Relaxed structures: WTi7Si5Ge3

One point defect at a time was put into WTi7Si5Ge3: Si vacancy (site 2 of 5); Ge vacancy (next to 2 Ge, 2 Si, 7 Ti and 1 W). The perfect cell has 32 atoms. Its lattice was held, and the atoms relaxed.

A neutral Si vacancy (site 2 of 5) in WTi7Si5Ge3 (Pm), 32-atom cell, relaxed in PBEsol:
31
Lattice="0 -7.0844 0 7.5213 0 -0.0314 -0.0403 3.5422 8.8467" pbc="T T T"
Si 5.661 -1.771 0.096
Si 5.653 -5.313 0.151
Ti 0.099 -3.576 0.192
Ti 3.707 -3.538 0.229
Si 1.884 -1.771 0.165
Ti 0.099 0.034 0.192
Ti 3.707 -0.005 0.229
W 0.263 -5.313 2.248
W 7.329 -1.771 2.238
Si 1.852 -3.318 2.303
Si 1.852 -0.224 2.303
Ti 3.44 -5.313 2.374
Ge 5.613 -3.775 2.402
Ti 3.97 -1.771 2.376
Ge 5.613 0.233 2.402
Ti -0.017 -3.548 4.446
Ti -0.017 0.006 4.446
Ti 3.719 -3.547 4.572
Ti 3.719 0.004 4.572
Ge 1.846 -1.771 4.798
Ge 5.611 -1.771 4.833
Ge 1.842 1.771 4.786
Ge 5.598 1.771 4.907
Ti -0.03 -1.771 6.828
Si 1.852 -3.533 6.936
Ti 3.722 -1.771 6.907
Si 1.852 -0.01 6.936
Ti -0.006 1.771 6.854
Ti 3.715 1.771 6.893
Si 5.609 -3.554 7.068
Si 5.609 0.012 7.068

A neutral Ge vacancy (next to 2 Ge, 2 Si, 7 Ti and 1 W) in WTi7Si5Ge3 (Pm), 32-atom cell, relaxed in PBEsol:
31
Lattice="0 -7.0844 0 7.5213 0 -0.0314 -0.0403 3.5422 8.8467" pbc="T T T"
Si 1.882 -1.771 0.024
Si 1.863 -5.313 0.149
Ti 3.801 -3.543 0.263
Ti 7.459 -3.539 0.292
Ti 3.801 0.001 0.263
Ti 7.459 -0.004 0.292
Si 1.885 -3.242 2.274
Si 1.885 -0.301 2.274
Ge 5.65 -3.917 2.441
Ge 5.65 0.374 2.441
W 0.374 -5.313 2.516
Ti 3.392 -5.313 2.471
Ti 4.043 -1.771 2.464
W 7.309 -1.771 2.469
Ti 3.772 -3.554 4.631
Ti 7.461 -3.564 4.572
Ge 1.849 -1.771 4.621
Ti 3.772 0.012 4.631
Ti 7.461 0.022 4.572
Ge 5.617 -1.771 4.761
Ge 1.854 1.771 4.811
Si 5.603 -3.563 6.826
Ti 3.671 -1.771 6.835
Si 5.603 0.021 6.826
Ti 3.703 1.771 6.82
Ti 0.008 -1.771 6.86
Ti -0.017 1.771 6.856
Si 1.837 -3.533 6.977
Si 1.837 -0.009 6.977
Si 5.587 -1.771 8.674
Si 5.594 1.771 8.809
